Relaxed structures from a DFT study of interstitial Cu in CaF2 (Fm-3m)

They can include metastable forms and reference structures, such as a clean host or a free molecule. Learned potentials proposed many of the starting structures, and made any amorphous part.

A periodic cell (Ca20CuF40, charge +1), relaxed in r2SCAN:
61
Lattice="-2.7192 5.4383 8.1575 8.1575 5.4383 2.7192 -8.1575 5.4383 -2.7192" pbc="T T T"
F -6.79 6.784 -1.382
Ca -2.726 2.718 -0.019
Ca -5.439 5.447 -0.01
Ca -2.728 8.157 -0.023
F -4.076 4.082 1.337
F -1.363 4.088 1.329
F 1.367 4.09 1.336
F -4.073 6.791 1.345
F -1.367 6.795 1.335
F 1.345 6.788 1.344
F -4.074 9.522 1.345
F -1.367 9.518 1.336
F 1.346 9.525 1.345
F -6.833 6.832 1.381
Ca 0.007 2.718 2.568
Ca -2.715 5.428 2.7
Ca 2.718 5.429 2.709
Cu -8.162 8.158 2.67
Ca -5.319 8.156 2.712
Ca -0.016 8.157 2.686
Ca -2.716 10.885 2.7
F 1.362 6.805 4.049
F 6.794 6.787 4.047
F -9.492 9.486 4.021
F -6.838 9.483 4.03
F 1.363 9.51 4.049
F -1.327 4.044 4.085
F 1.325 4.045 4.099
F -4.076 6.787 4.073
F -1.373 6.804 4.054
F 4.081 6.794 4.057
F -4.077 9.526 4.074
F -1.374 9.509 4.054
F -4.087 12.227 4.052
F -1.328 12.268 4.085
Ca -0.003 5.563 5.422
Ca -2.735 8.156 5.435
Ca 2.734 8.157 5.402
Ca -0.003 10.751 5.421
Ca -5.451 10.869 5.421
Ca -2.843 13.595 5.415
F -1.333 12.267 6.739
F -4.087 6.794 6.781
F -1.366 6.808 6.792
F 1.367 6.808 6.785
F -6.804 9.523 6.784
F -4.087 9.518 6.781
F -1.365 9.506 6.792
F 1.367 9.504 6.785
F 4.072 9.524 6.771
F -6.796 12.229 6.785
F -4.088 12.227 6.781
F 1.322 12.266 6.751
Ca -2.721 5.43 8.128
Ca -2.721 10.883 8.128
Ca 2.706 10.881 8.14
Ca 0.014 8.157 8.164
Ca -0.014 13.595 8.25
F 1.36 9.523 9.504
F 4.068 9.524 9.5
F 1.353 12.229 9.503

A periodic cell (Ca20CuF40, charge -1), relaxed in r2SCAN:
61
Lattice="-2.7192 5.4383 8.1575 8.1575 5.4383 2.7192 -8.1575 5.4383 -2.7192" pbc="T T T"
F -6.803 6.8 -1.398
F -4.054 4.065 -1.342
Ca -0.027 0.035 0.034
Ca -2.719 2.717 -0.003
Ca -5.41 5.399 -0.04
Ca -0.027 5.399 0.036
Ca -2.72 8.155 -0.003
F -6.678 6.675 1.227
F -1.383 4.065 1.334
F 1.354 4.073 1.323
F -4.056 6.807 1.333
F -4.057 9.504 1.333
F -4.082 4.074 1.359
F -1.357 6.8 1.362
F 1.365 6.801 1.394
F 4.102 6.806 1.378
F -1.357 9.511 1.362
F 1.365 9.512 1.392
Ca -0.005 2.715 2.727
Ca -2.755 5.473 2.689
Ca 2.746 5.473 2.68
Cu -8.164 8.167 2.717
Ca -5.453 8.153 2.713
Ca 0.013 8.158 2.732
Ca -2.758 10.838 2.688
F 1.477 4.199 3.949
F -1.485 4.202 3.958
F 6.775 6.806 4.05
F -1.49 12.116 3.952
F -4.039 6.8 4.07
F -1.345 6.827 4.069
F 1.368 6.825 4.09
F 4.075 6.8 4.079
F -4.045 9.511 4.071
F -1.347 9.493 4.069
F 1.367 9.491 4.089
F -4.116 12.238 4.081
F -9.635 9.636 4.205
F -6.672 9.642 4.191
Ca 0.002 5.446 5.435
Ca -2.703 8.158 5.423
Ca 2.705 8.159 5.446
Ca 0 10.88 5.435
Ca -2.714 13.592 5.439
Ca -5.401 10.912 5.463
F -4.073 6.8 6.791
F -1.366 6.823 6.782
F 1.347 6.828 6.803
F -4.074 9.512 6.792
F -1.366 9.488 6.783
F 1.347 9.493 6.802
F 4.044 9.511 6.801
F -6.801 12.238 6.791
F -4.101 12.245 6.819
F -1.477 12.11 6.926
F 1.496 12.117 6.912
Ca -0.012 8.158 8.14
Ca 0.002 13.593 8.145
Ca 2.758 10.838 8.182
F 1.357 9.512 9.51
F 4.056 9.504 9.538

A periodic cell (Ca20CuF40, atomic moments summing to 0.7 μB), relaxed in r2SCAN:
61
Lattice="-2.7192 5.4383 8.1575 8.1575 5.4383 2.7192 -8.1575 5.4383 -2.7192" pbc="T T T"
F -6.801 6.794 -1.401
Ca -0.018 0.011 -0.006
Ca -2.725 2.718 -0.022
Ca -5.428 5.424 -0.032
Ca -0.019 5.425 -0.006
Ca -2.724 8.156 -0.018
F -4.081 4.077 1.343
F -1.374 4.074 1.321
F 1.356 4.08 1.318
F -6.744 6.744 1.283
F -4.065 6.8 1.332
F -1.362 6.797 1.34
F -4.065 9.513 1.332
F -1.362 9.516 1.34
F 1.356 6.795 1.362
F 1.356 9.518 1.361
Ca -0.002 2.718 2.617
Ca -2.735 5.45 2.687
Ca 2.73 5.451 2.688
Cu -8.156 8.159 2.676
Ca -5.367 8.156 2.706
Ca -0.005 8.157 2.696
Ca -2.735 10.863 2.686
F -1.418 4.132 4.001
F 1.413 4.132 4.003
F 6.784 6.8 4.04
F -1.419 12.182 4
F -4.058 6.795 4.061
F -1.358 6.815 4.056
F 1.362 6.816 4.063
F 4.076 6.797 4.062
F -4.058 9.518 4.061
F -1.358 9.499 4.056
F 1.362 9.498 4.063
F -9.582 9.574 4.117
F -6.741 9.574 4.118
F -4.103 12.233 4.061
Ca -0.003 5.514 5.422
Ca -2.725 8.157 5.423
Ca 2.721 8.157 5.419
Ca -0.003 10.802 5.422
Ca -5.429 10.889 5.435
Ca -2.793 13.595 5.42
F -4.083 6.797 6.777
F -1.367 6.817 6.777
F 1.354 6.816 6.784
F -6.793 9.513 6.795
F -4.083 9.516 6.777
F -1.367 9.498 6.777
F 1.354 9.498 6.784
F 4.055 9.518 6.78
F -6.804 12.235 6.781
F -4.101 12.239 6.79
F -1.425 12.178 6.836
F 1.417 12.177 6.838
Ca 0 8.157 8.142
Ca 2.729 10.862 8.154
Ca -0.006 13.595 8.201
F 1.354 9.517 9.5
F 4.057 9.512 9.509
F 1.364 12.239 9.514

A periodic cell (Ca20CuF40, charge +2, atomic moments summing to 1 μB), relaxed in r2SCAN:
61
Lattice="-2.7192 5.4383 8.1575 8.1575 5.4383 2.7192 -8.1575 5.4383 -2.7192" pbc="T T T"
F -4.061 4.096 -1.347
F -6.798 6.786 -1.289
Ca -2.721 2.718 -0.02
Ca -5.405 5.421 -0.04
Ca -0.038 5.423 -0.002
Ca -2.724 8.157 -0.02
F -4.082 4.08 1.331
F -1.385 4.098 1.306
F -4.16 6.799 1.343
F -1.392 6.796 1.329
F 1.352 6.788 1.256
F -4.156 9.514 1.345
F -1.392 9.519 1.33
F 1.354 9.524 1.251
F 1.361 4.089 1.425
F 4.097 6.776 1.375
F -7.048 6.951 1.597
Ca -0.092 2.722 2.529
Ca -0.027 8.159 2.639
Ca -2.739 5.443 2.681
Ca 2.751 5.45 2.683
Ca 8.118 5.453 2.72
Cu -8.159 8.158 2.7
Ca -2.737 10.873 2.685
Ca -5.253 8.156 2.808
F -9.274 9.363 3.803
F -1.4 4.055 4.022
F -1.366 6.834 4.05
F 1.366 6.785 3.99
F 6.773 6.779 4.027
F 1.368 9.534 3.99
F -4.136 12.214 4.021
F -1.4 12.277 4.023
F -4.027 6.777 4.1
F 4.075 6.793 4.053
F -6.764 9.474 4.095
F -4.028 9.537 4.099
F -1.364 9.492 4.052
F 1.115 3.934 4.307
Ca -2.91 13.595 5.311
Ca -0.007 5.67 5.414
Ca 2.726 8.155 5.378
Ca -0.001 10.644 5.423
Ca -5.426 10.878 5.435
Ca -2.732 8.158 5.463
F -1.119 12.383 6.53
F 4.022 9.537 6.739
F -4.081 6.793 6.787
F -1.375 6.782 6.848
F 1.357 6.821 6.786
F -4.081 9.52 6.786
F -1.373 9.529 6.848
F 1.358 9.48 6.787
F -6.772 12.23 6.788
F -4.008 12.238 6.776
F 1.395 12.259 6.816
Ca 0.02 8.155 8.201
Ca 2.733 10.87 8.156
Ca 0.086 13.59 8.306
F 1.385 9.518 9.508
F 4.152 9.514 9.496

A periodic cell (Ca20CuF40, charge +2, net moment 1 μB), relaxed in HSE06:
61
Lattice="-2.7192 5.4383 8.1575 8.1575 5.4383 2.7192 -8.1575 5.4383 -2.7192" pbc="T T T"
F -4.069 4.089 -1.342
F -6.796 6.79 -1.282
Ca -2.722 2.718 -0.019
Ca -5.4 5.42 -0.042
Ca -0.043 5.421 0
Ca -2.722 8.157 -0.02
F 1.35 6.789 1.247
F 1.351 9.524 1.243
F -4.08 4.08 1.332
F -1.376 4.093 1.302
F -4.16 6.794 1.346
F -1.398 6.794 1.333
F -4.157 9.518 1.347
F -1.398 9.522 1.333
F 1.362 4.085 1.433
F 4.089 6.782 1.38
F -7.061 6.945 1.606
Ca -0.089 2.721 2.522
Ca -0.033 8.159 2.636
Ca -2.737 5.434 2.69
Ca 2.755 5.452 2.681
Ca 8.113 5.457 2.722
Cu -8.16 8.158 2.701
Ca -2.736 10.881 2.692
Ca -5.243 8.156 2.804
F -9.262 9.371 3.795
F -1.408 4.04 4.013
F 1.367 6.782 3.989
F 6.781 6.785 4.023
F 1.368 9.537 3.99
F -4.138 12.222 4.027
F -1.41 12.287 4.014
F -4.026 6.784 4.092
F -1.359 6.829 4.058
F 4.077 6.793 4.052
F -6.754 9.465 4.104
F -4.026 9.529 4.091
F -1.358 9.493 4.06
F 1.102 3.939 4.318
Ca -2.92 13.595 5.315
Ca -0.005 5.677 5.415
Ca 2.729 8.156 5.373
Ca -0.001 10.637 5.423
Ca -5.428 10.871 5.427
Ca -2.735 8.158 5.466
F -1.108 12.376 6.52
F 4.02 9.529 6.746
F -4.085 6.794 6.787
F -1.374 6.777 6.848
F 1.351 6.82 6.778
F -4.085 9.52 6.786
F -1.373 9.532 6.848
F 1.353 9.485 6.78
F -6.765 12.23 6.785
F -4.005 12.233 6.772
F 1.403 12.273 6.826
Ca 2.73 10.879 8.149
Ca 0.026 8.155 8.202
Ca 0.083 13.591 8.316
F 1.392 9.519 9.505
F 4.155 9.519 9.493

A periodic cell (Ca20CuF40, charge +1), relaxed in HSE06:
61
Lattice="-2.7192 5.4383 8.1575 8.1575 5.4383 2.7192 -8.1575 5.4383 -2.7192" pbc="T T T"
F -6.791 6.789 -1.381
Ca -2.723 2.718 -0.02
Ca -5.436 5.444 -0.013
Ca -2.724 8.157 -0.017
F -4.077 4.081 1.336
F -1.361 4.083 1.334
F 1.366 4.086 1.337
F -4.078 6.791 1.344
F -1.368 6.794 1.337
F 1.346 6.789 1.342
F -4.077 9.522 1.344
F -1.367 9.519 1.336
F 1.347 9.523 1.342
F -6.833 6.83 1.377
Ca 0.004 2.718 2.56
Ca -2.716 5.431 2.695
Ca 2.722 5.431 2.706
Cu -8.16 8.158 2.682
Ca -5.308 8.156 2.709
Ca -0.023 8.157 2.681
Ca -2.715 10.883 2.695
F 1.36 6.805 4.048
F -9.492 9.485 4.023
F -6.836 9.485 4.031
F 1.36 9.509 4.048
F -1.326 4.045 4.088
F 1.325 4.046 4.096
F -4.078 6.79 4.07
F -1.374 6.805 4.058
F 4.081 6.794 4.055
F 6.797 6.792 4.052
F -4.079 9.524 4.07
F -1.374 9.508 4.058
F -4.085 12.227 4.05
F -1.327 12.267 4.087
Ca -0.003 5.577 5.421
Ca -2.741 8.157 5.441
Ca 2.737 8.157 5.4
Ca -0.003 10.737 5.421
Ca -5.448 10.869 5.426
Ca -2.858 13.595 5.413
F -1.334 12.268 6.742
F -4.087 6.794 6.783
F -1.365 6.805 6.792
F 1.369 6.805 6.782
F -6.803 9.521 6.784
F -4.087 9.519 6.783
F -1.365 9.509 6.792
F 1.369 9.508 6.782
F 4.073 9.525 6.769
F -6.797 12.232 6.784
F -4.088 12.231 6.778
F 1.323 12.265 6.751
Ca -2.729 10.884 8.131
Ca 2.709 10.883 8.145
Ca 0.018 8.157 8.158
Ca -0.01 13.595 8.267
F 1.36 9.519 9.504
F 4.069 9.521 9.497
F 1.354 12.231 9.504
Ca 5.429 10.868 10.85

A periodic cell (Ca20CuF40, net moment 1 μB), relaxed in HSE06:
61
Lattice="-2.7192 5.4383 8.1575 8.1575 5.4383 2.7192 -8.1575 5.4383 -2.7192" pbc="T T T"
F -6.801 6.794 -1.401
Ca -0.018 0.011 -0.006
Ca -2.725 2.718 -0.022
Ca -5.428 5.424 -0.032
Ca -0.019 5.425 -0.006
Ca -2.724 8.156 -0.018
F -4.081 4.077 1.343
F -1.374 4.074 1.321
F 1.356 4.08 1.318
F -6.744 6.744 1.283
F -4.065 6.8 1.332
F -1.362 6.797 1.34
F -4.065 9.513 1.332
F -1.362 9.516 1.34
F 1.356 6.795 1.362
F 1.356 9.518 1.361
Ca -0.002 2.718 2.617
Ca -2.735 5.45 2.687
Ca 2.73 5.451 2.688
Cu -8.156 8.159 2.676
Ca -5.367 8.156 2.706
Ca -0.005 8.157 2.696
Ca -2.735 10.863 2.686
F -1.418 4.132 4.001
F 1.413 4.132 4.003
F 6.784 6.8 4.04
F -1.419 12.182 4
F -4.058 6.795 4.061
F -1.358 6.815 4.056
F 1.362 6.816 4.063
F 4.076 6.797 4.062
F -4.058 9.518 4.061
F -1.358 9.499 4.056
F 1.362 9.498 4.063
F -9.582 9.574 4.117
F -6.741 9.574 4.118
F -4.103 12.233 4.061
Ca -0.003 5.514 5.422
Ca -2.725 8.157 5.423
Ca 2.721 8.157 5.419
Ca -0.003 10.802 5.422
Ca -5.429 10.889 5.435
Ca -2.793 13.595 5.42
F -4.083 6.797 6.777
F -1.367 6.817 6.777
F 1.354 6.816 6.784
F -6.793 9.513 6.795
F -4.083 9.516 6.777
F -1.367 9.498 6.777
F 1.354 9.498 6.784
F 4.055 9.518 6.78
F -6.804 12.235 6.781
F -4.101 12.239 6.79
F -1.425 12.178 6.836
F 1.417 12.177 6.838
Ca 0 8.157 8.142
Ca 2.729 10.862 8.154
Ca -0.006 13.595 8.201
F 1.354 9.517 9.5
F 4.057 9.512 9.509
F 1.364 12.239 9.514

A periodic cell (Ca20CuF40, charge -1), relaxed in HSE06:
61
Lattice="-2.7192 5.4383 8.1575 8.1575 5.4383 2.7192 -8.1575 5.4383 -2.7192" pbc="T T T"
F -6.803 6.8 -1.398
F -4.054 4.065 -1.342
Ca -0.027 0.035 0.034
Ca -2.719 2.717 -0.003
Ca -5.41 5.399 -0.04
Ca -0.027 5.399 0.036
Ca -2.72 8.155 -0.003
F -6.678 6.675 1.227
F -1.383 4.065 1.334
F 1.354 4.073 1.323
F -4.056 6.807 1.333
F -4.057 9.504 1.333
F -4.082 4.074 1.359
F -1.357 6.8 1.362
F 1.365 6.801 1.394
F 4.102 6.806 1.378
F -1.357 9.511 1.362
F 1.365 9.512 1.392
Ca -0.005 2.715 2.727
Ca -2.755 5.473 2.689
Ca 2.746 5.473 2.68
Cu -8.164 8.167 2.717
Ca -5.453 8.153 2.713
Ca 0.013 8.158 2.732
Ca -2.758 10.838 2.688
F 1.477 4.199 3.949
F -1.485 4.202 3.958
F 6.775 6.806 4.05
F -1.49 12.116 3.952
F -4.039 6.8 4.07
F -1.345 6.827 4.069
F 1.368 6.825 4.09
F 4.075 6.8 4.079
F -4.045 9.511 4.071
F -1.347 9.493 4.069
F 1.367 9.491 4.089
F -4.116 12.238 4.081
F -9.635 9.636 4.205
F -6.672 9.642 4.191
Ca 0.002 5.446 5.435
Ca -2.703 8.158 5.423
Ca 2.705 8.159 5.446
Ca 0 10.88 5.435
Ca -2.714 13.592 5.439
Ca -5.401 10.912 5.463
F -4.073 6.8 6.791
F -1.366 6.823 6.782
F 1.347 6.828 6.803
F -4.074 9.512 6.792
F -1.366 9.488 6.783
F 1.347 9.493 6.802
F 4.044 9.511 6.801
F -6.801 12.238 6.791
F -4.101 12.245 6.819
F -1.477 12.11 6.926
F 1.496 12.117 6.912
Ca -0.012 8.158 8.14
Ca 0.002 13.593 8.145
Ca 2.758 10.838 8.182
F 1.357 9.512 9.51
F 4.056 9.504 9.538

A periodic cell (Ca20CuF40, charge +2, net moment 1 μB), relaxed in DD-RSH-CAM:
61
Lattice="-2.7192 5.4383 8.1575 8.1575 5.4383 2.7192 -8.1575 5.4383 -2.7192" pbc="T T T"
F -4.066 4.088 -1.345
F -6.795 6.788 -1.281
Ca -2.722 2.718 -0.019
Ca -5.393 5.413 -0.048
Ca -0.05 5.415 0.007
Ca -2.722 8.157 -0.019
F 1.35 6.788 1.246
F 1.351 9.524 1.243
F -4.078 4.079 1.332
F -1.379 4.091 1.304
F -4.162 6.793 1.343
F -1.399 6.793 1.334
F -4.16 9.518 1.344
F -1.398 9.523 1.335
F 1.363 4.087 1.435
F 4.091 6.784 1.377
F -7.079 6.952 1.623
Ca -0.089 2.721 2.52
Ca -0.032 8.159 2.634
Ca -2.739 5.434 2.689
Ca 2.762 5.46 2.674
Ca 8.107 5.462 2.728
Cu -8.16 8.158 2.7
Ca -2.738 10.881 2.691
Ca -5.238 8.156 2.803
F -9.243 9.363 3.778
F -1.409 4.023 4.014
F 1.369 6.784 3.991
F 6.779 6.786 4.025
F 1.371 9.534 3.991
F -4.138 12.22 4.028
F -1.411 12.303 4.015
F -4.026 6.782 4.092
F -1.358 6.827 4.057
F 4.079 6.795 4.053
F -6.754 9.448 4.103
F -4.026 9.531 4.091
F -1.357 9.494 4.059
F 1.081 3.93 4.337
Ca -2.925 13.595 5.315
Ca -0.006 5.681 5.416
Ca 2.731 8.156 5.376
Ca -0.001 10.633 5.422
Ca -5.426 10.87 5.428
Ca -2.737 8.158 5.462
F -1.087 12.386 6.501
F 4.019 9.531 6.747
F -4.086 6.795 6.786
F -1.377 6.781 6.847
F 1.35 6.819 6.78
F -4.085 9.518 6.785
F -1.376 9.531 6.847
F 1.351 9.486 6.781
F -6.765 12.229 6.783
F -4.003 12.233 6.775
F 1.403 12.29 6.825
Ca 2.733 10.879 8.149
Ca 0.026 8.155 8.205
Ca 0.082 13.592 8.318
F 1.392 9.521 9.504
F 4.155 9.519 9.495

A periodic cell (Ca20CuF40, charge +1), relaxed in DD-RSH-CAM:
61
Lattice="-2.7192 5.4383 8.1575 8.1575 5.4383 2.7192 -8.1575 5.4383 -2.7192" pbc="T T T"
F -6.793 6.791 -1.381
Ca -2.722 2.718 -0.02
Ca -5.437 5.447 -0.011
Ca -2.725 8.157 -0.018
F -4.077 4.081 1.336
F -1.358 4.082 1.334
F 1.364 4.083 1.338
F -4.077 6.793 1.346
F -1.367 6.794 1.336
F 1.349 6.791 1.342
F -4.077 9.52 1.347
F -1.367 9.519 1.337
F 1.349 9.521 1.342
F -6.84 6.838 1.385
Ca 0.004 2.718 2.561
Ca -2.713 5.428 2.696
Ca 2.72 5.428 2.709
Cu -8.16 8.158 2.683
Ca -5.308 8.156 2.708
Ca -0.023 8.157 2.68
Ca -2.713 10.886 2.696
F -9.485 9.478 4.016
F -6.843 9.477 4.024
F -1.319 4.037 4.095
F 1.318 4.038 4.103
F -4.079 6.792 4.068
F -1.372 6.804 4.06
F 1.358 6.804 4.051
F 4.081 6.794 4.056
F 6.8 6.794 4.053
F -4.079 9.522 4.068
F -1.372 9.509 4.06
F 1.358 9.51 4.051
F -4.084 12.229 4.053
F -1.32 12.275 4.095
Ca -0.003 5.575 5.421
Ca -2.742 8.157 5.441
Ca 2.738 8.157 5.399
Ca -0.003 10.739 5.421
Ca -5.45 10.867 5.424
Ca -2.858 13.595 5.413
F -1.327 12.276 6.734
F 1.316 12.273 6.744
F -4.087 6.793 6.782
F -1.363 6.805 6.789
F 1.366 6.804 6.78
F -6.806 9.519 6.784
F -4.087 9.52 6.782
F -1.363 9.51 6.789
F 1.366 9.508 6.78
F 4.073 9.523 6.771
F -6.797 12.232 6.784
F -4.088 12.232 6.775
Ca -2.727 10.886 8.129
Ca 2.707 10.885 8.143
Ca 0.019 8.157 8.159
Ca -0.01 13.595 8.267
F 1.36 9.52 9.503
F 4.069 9.519 9.494
F 1.351 12.232 9.504
Ca 5.431 10.866 10.848

A periodic cell (Ca20CuF40, net moment 1 μB), relaxed in DD-RSH-CAM:
61
Lattice="-2.7192 5.4383 8.1575 8.1575 5.4383 2.7192 -8.1575 5.4383 -2.7192" pbc="T T T"
F -4.081 4.075 -1.353
F -6.804 6.796 -1.408
Ca -2.726 2.718 -0.021
Ca -5.43 5.428 -0.023
Ca -2.723 8.156 -0.017
F -4.079 4.078 1.346
F -1.366 4.074 1.311
F 1.353 4.079 1.312
F -6.742 6.741 1.279
F -4.055 6.8 1.34
F -1.358 6.797 1.34
F -4.056 9.513 1.34
F -1.358 9.516 1.34
F 1.358 6.796 1.367
F 4.077 6.8 1.367
F 1.358 9.517 1.367
Ca -0.003 2.718 2.607
Ca -2.725 5.444 2.689
Ca 2.727 5.446 2.697
Cu -8.156 8.159 2.677
Ca -5.358 8.156 2.705
Ca -0.005 8.157 2.702
Ca -2.726 10.869 2.689
F -1.42 4.134 3.997
F 1.415 4.134 3.999
F 6.791 6.8 4.03
F -1.421 12.179 3.996
F -4.052 6.796 4.059
F -1.358 6.818 4.057
F 1.361 6.818 4.065
F 4.078 6.796 4.065
F -4.052 9.517 4.059
F -1.358 9.496 4.057
F 1.36 9.496 4.064
F -9.585 9.579 4.12
F -6.737 9.578 4.121
F -4.108 12.235 4.063
Ca -0.003 5.529 5.423
Ca -2.72 8.157 5.425
Ca 2.716 8.157 5.414
Ca -0.003 10.787 5.423
Ca -5.438 10.884 5.433
Ca -2.802 13.594 5.422
F -4.085 6.797 6.774
F -1.367 6.82 6.776
F 1.354 6.82 6.784
F -4.085 9.515 6.774
F -1.366 9.494 6.776
F 1.354 9.493 6.784
F 4.05 9.516 6.782
F -6.807 12.236 6.783
F -4.112 12.239 6.783
F -1.428 12.173 6.84
F 1.422 12.173 6.84
Ca 0.002 8.157 8.138
Ca -2.736 10.869 8.142
Ca 2.72 10.867 8.152
Ca -0.005 13.594 8.21
F 1.35 9.516 9.502
F 4.046 9.512 9.502
Ca 5.422 10.882 10.861

A periodic cell (Ca20CuF40, charge -1), relaxed in DD-RSH-CAM:
61
Lattice="-2.7192 5.4383 8.1575 8.1575 5.4383 2.7192 -8.1575 5.4383 -2.7192" pbc="T T T"
F -6.804 6.801 -1.408
F -4.057 4.068 -1.327
Ca -0.026 0.034 0.032
Ca -2.718 2.717 -0.004
Ca -5.411 5.403 -0.039
Ca -0.027 5.4 0.034
Ca -2.72 8.156 -0.001
F -6.664 6.663 1.215
F -1.382 4.067 1.322
F 1.354 4.074 1.312
F -4.043 6.804 1.334
F -4.044 9.507 1.334
F -4.082 4.074 1.359
F -1.356 6.799 1.359
F 1.366 6.802 1.403
F 4.1 6.804 1.393
F -1.356 9.512 1.359
F 1.366 9.511 1.402
Ca -0.001 2.716 2.713
Ca -2.754 5.474 2.69
Ca 2.745 5.47 2.682
Cu -8.162 8.166 2.717
Ca -5.436 8.154 2.715
Ca 0.01 8.158 2.731
Ca -2.756 10.838 2.689
F -1.499 4.214 3.943
F 1.492 4.212 3.937
F -1.503 12.104 3.938
F 6.775 6.805 4.039
F -4.031 6.8 4.07
F -1.344 6.833 4.068
F 1.369 6.832 4.09
F 4.075 6.801 4.079
F -4.035 9.511 4.071
F -1.346 9.484 4.068
F 1.369 9.482 4.089
F -4.124 12.239 4.083
F -9.65 9.648 4.218
F -6.659 9.653 4.206
Ca 0.001 5.459 5.436
Ca -2.705 8.157 5.423
Ca 2.703 8.158 5.447
Ca 0.001 10.864 5.436
Ca -2.724 13.594 5.438
Ca -5.404 10.908 5.461
F -4.075 6.8 6.792
F -1.368 6.831 6.781
F 1.346 6.834 6.804
F -4.076 9.513 6.793
F -1.368 9.481 6.782
F 1.347 9.485 6.804
F 4.036 9.51 6.801
F -6.8 12.238 6.791
F -4.114 12.244 6.816
F -1.492 12.099 6.939
F 1.507 12.105 6.928
Ca -0.012 8.157 8.139
Ca 2.755 10.842 8.181
Ca 0.003 13.594 8.158
F 1.357 9.512 9.51
F 4.043 9.506 9.536
